Crystal record: In2GaP2Sb (Cm)

The starting structure is that of InP (F-43m), with 1/3 of the P replaced by Sb and 1/3 of the In replaced by Ga in one ordered arrangement.

Method
Our DFT code relaxed the cell in r2SCAN, with our DFT code's soft PAW datasets, plane waves to 500 eV, Gaussian smearing of 0.1 eV. That geometry also served for the hybrid HSE06 (our DFT code).

Computing times, on virtual CPUs of a shared AMD EPYC server
Method | k-points | One run
r2SCAN (our DFT code) | 9×9×7 | 3 min on 1 CPU
MS2 (VASP) | 9×9×7 | not given
TASK (VASP) | 9×9×7 | not given
HSE12+SOC (our DFT code) | 5×5×4 | 3.9 min on 6 CPUs
HSE06 (our DFT code) | 9×9×7 | 1.9 min on 8 CPUs
One run is the wall time to compute the 6-atom cell from scratch, at fixed geometry with those k-points, plus any analysis of its bands, orbitals and charges, which differs between methods.

Spin-orbit coupling is left out of the properties listed below, though the crystal holds Sb. The formation energy's elemental references include orthorhombic P. For the thermal conductivity, force constants were fitted to randomly displaced supercells, with k-meshes of their own, for the phonons' Boltzmann equation with three-phonon, four-phonon and isotope scattering. The crystal is perfect, ordered and at its 0 K volume, and conduction and scattering by electrons are left out. With r2SCAN or PBEsol, half of about 90 measured crystals came within a fifth and nine in ten within a factor of 2, not counting the softest and most anharmonic, for which no value is given. Where a gap was too narrow for Born charges, long-range dipole forces are left out, which in tests changed a value by up to about 10%. A random alloy can conduct several times less than an ordered one, and tens of times less if its masses differ widely. A learned potential lacks long-range dipole forces, and is typically 10 to 25% from DFT.

Structure
{"space_group": "Cm (No. 8)", "abc_angstrom": [13.992, 4.197, 5.976], "angles": [90, 114.88, 90], "sites": [["P", "2a", 0.4904, 0, 0.2537], ["P", "2a", 0.8369, 0, 0.5627], ["Ga", "2a", 0.3456, 0, 0.3593], ["In", "2a", 0.985, 0, 0.0005], ["In", "2a", 0.6683, 0, 0.6335], ["Sb", "2a", 0.1738, 0, 0.9403]]}

Properties
Band gap (eV): r2SCAN gives 0.29, HSE06 gives 0.59
Formation energy (eV/atom): r2SCAN gives −0.306
Volume per atom (Å³): r2SCAN gives 26.53
Mean lattice thermal conductivity at 300 K (W/(m K)): r2SCAN gives 16.3

The r2SCAN gap is so narrow that the bands may be crossed or inverted. Local-orbital PBEsol in the program SIESTA disagrees on the band gap, giving 0.00 eV. WC in the program GPAW disagrees on the band gap, giving 0.00 eV. r2SCAN+SOC in our DFT code has no result, as its electronic state failed the program's own checks.

Stability
At 0 K, r2SCAN finds no imaginary vibration at the zone centre.